Tetragonal SrAg2P from first principles

This crystal was built from SrAu2P (I-4m2) by replacing Au by Ag.

The geometry is from r2SCAN (our DFT code, 500 eV cutoff) under symmetry constraints. Values from PBEsol (our DFT code) follow a separate relaxation.

Computing times, on virtual CPUs of a shared AMD EPYC server
Method | k-points | One run
r2SCAN (our DFT code) | 10×10×10 | 64 s on 1 CPU
PBEsol (our DFT code) | 10×10×10 | 38 s on 1 CPU
SCAN+rVV10 (VASP) | 10×10×10 | not given
r2SCAN+rVV10 (VASP) | 10×10×10 | not given
HSE06 (our DFT code) | 8×8×8 | 76 s on 4 CPUs
One run is the wall time to compute the 4-atom cell from scratch, at fixed geometry with those k-points, plus any analysis of its bands, orbitals and charges, which differs between methods.

The formation energy's elemental references include orthorhombic P. The plasma energy is the unscreened one, from the bands' slopes on the Fermi surface, which was sampled on a fine grid of its own, and not on the k-mesh. It is not the plasmon's energy, which is shifted by transitions between bands. Among metals that have been measured, Drude fits to optical data mostly come within 10% of such values for simple and noble metals. They are up to about 40% lower for transition metals and their compounds, and lower still for strongly correlated ones. The mean over directions is a root mean square. The product ρλ of resistivity and mean free path follows from the Fermi surface alone, which was sampled on a fine grid of its own, and not on the k-mesh. It assumes one mean free path λ for all electrons, and gives neither ρ nor λ by itself. The smaller it is, the less resistivity a thin film's or wire's surfaces add. As a guide to real films it is rough: among metals that have been measured, fits to resistivity against thickness match it for some, and are larger for most, at times tenfold. The mean over directions is a harmonic one.

The crystal is tetragonal (I-4m2). Its primitive cell in JSON:
{"lattice_angstrom": [[0.0, -4.4673, 0.0], [-4.4673, 0.0, 0.0], [2.2337, -2.2337, -4.7986]], "species": ["P", "Sr", "Ag", "Ag"], "fractional": [[0.25, 0.25, 0.5], [0.0, 0.0, 0.0], [0.3557, 0.6443, 0.2886], [0.6443, 0.3557, 0.7114]]}

Formation energy (eV/atom): r2SCAN gives −0.448, PBEsol gives −0.404
Volume per atom (Å³): r2SCAN gives 23.94, PBEsol gives 23.05
Drude plasma energy (mean over directions), in eV: r2SCAN gives 3.16, PBEsol gives 3.28
Resistivity times mean free path, ρλ (mean over directions), in 10⁻¹⁶ Ω m²: r2SCAN gives 20.2, PBEsol gives 18.7

It has no band gap in r2SCAN. It has none in HSE06 either.

At 0 K, PBEsol finds an imaginary vibration in a supercell of 864 atoms, which may only come from too few k-points.